Relaxed structures: Zr2N2O

Hydrostatic pressure was applied to Zr2N2O. The atoms and the lattice relaxed at each pressure.

Zr2N2O (I4/mmm), at 1.5 GPa, relaxed in PBEsol (VASP):
{"group": "I4/mmm", "cell": {"a": 3.976, "c": 11.004}, "sites": [["N", "4d", 0, 0.5, 0.25], ["O", "2b", 0, 0, 0.5], ["Zr", "4e", 0, 0, 0.3225]]}

Zr2N2O (I4/mmm), at 3 GPa, relaxed in PBEsol (VASP):
{"group": "I4/mmm", "cell": {"a": 3.961, "c": 10.987}, "sites": [["N", "4d", 0, 0.5, 0.25], ["O", "2b", 0, 0, 0.5], ["Zr", "4e", 0, 0, 0.3226]]}

Zr2N2O (I4/mmm), at 4.5 GPa, relaxed in PBEsol (VASP):
{"group": "I4/mmm", "cell": {"a": 3.946, "c": 10.971}, "sites": [["N", "4d", 0, 0.5, 0.25], ["O", "2b", 0, 0, 0.5], ["Zr", "4e", 0, 0, 0.3228]]}
